Bi8Te3S9 (Pm)

Bi8Te3S9 was built from Bi2S3 (Pnma) by replacing 25% of the S by Te in an ordered pattern.

Method
The geometry is from r2SCAN+D3(BJ) (our DFT code, 500 eV cutoff) under symmetry constraints. Values from the hybrid HSE06+D3(BJ) (our DFT code) follow a separate relaxation.

Computing times, on virtual CPUs of a shared AMD EPYC server
Method | k-points | One run
r2SCAN+D3(BJ) (our DFT code) | 2×5×2 | 1.8 min on 2 CPUs
HSE06+D3(BJ) (our DFT code) | 2×4×2 | 3.4 min on 2 CPUs
One run is the wall time to compute the 20-atom cell from scratch, at fixed geometry with those k-points, plus any analysis of its bands, orbitals and charges, which differs between methods. Semilocal runs correct the energies, forces and stresses of HSE06+D3(BJ) (our DFT code) for a coarse k-mesh, and a single run's time leaves them out.

A machine-learned potential finds that this structure, once disturbed, distorts and gains at least 9 meV per atom. Spin-orbit coupling is left out of the properties listed below, though the crystal holds Bi and Te. The formation energy's elemental references include the S8 molecule. HSE06+D3(BJ) (our DFT code): In tests on layered crystals, this functional made a layer's own lattice about 1% too small, and put the layers about 3% too close. The HSE06+D3(BJ) k-mesh is coarse, which can put its gap about 0.05 eV off.

Structure
The crystal is monoclinic (Pm). Its primitive cell in POSCAR format:
Bi8Te3S9
1.0
11.963 0 0.0487
0 4.0851 0
0.0479 0 11.2876
S Te Bi
9 3 8
Direct
0.0368 0.25 0.634
0.9569 0.75 0.3744
0.4599 0.75 0.1339
0.5454 0.25 0.8769
0.7118 0.25 0.1832
0.3929 0.25 0.5489
0.6243 0.75 0.436
0.1079 0.75 0.0603
0.8838 0.25 0.95
0.2263 0.25 0.3009
0.7683 0.75 0.7046
0.2747 0.75 0.8005
0.0053 0.25 0.1717
0.9874 0.75 0.8399
0.4936 0.75 0.6548
0.5273 0.25 0.3192
0.3503 0.25 0.977
0.6526 0.75 0.0286
0.1487 0.75 0.4792
0.8457 0.25 0.5261

Properties
Band gap (eV): r2SCAN+D3(BJ) gives 1.00, HSE06+D3(BJ) gives 1.12
Formation energy (eV/atom): r2SCAN+D3(BJ) gives −0.426, HSE06+D3(BJ) gives −0.431
Volume per atom (Å³): r2SCAN+D3(BJ) gives 27.58, HSE06+D3(BJ) gives 25.83
Harmonic-mean electron mass (m_e): r2SCAN+D3(BJ) gives 0.342, HSE06+D3(BJ) gives 0.223

In r2SCAN+D3(BJ) the gap is direct; the valence edge is mainly Te p and S p; the conduction edge is mainly Bi p. VdW-DF2 in the program VASP disagrees on the volume per atom, giving 31.95 Å³. rVV10 in our DFT code disagrees on the band gap, giving 0.67 eV.

Stability
At 0 K, r2SCAN+D3(BJ) finds a vibration that is very soft or unstable.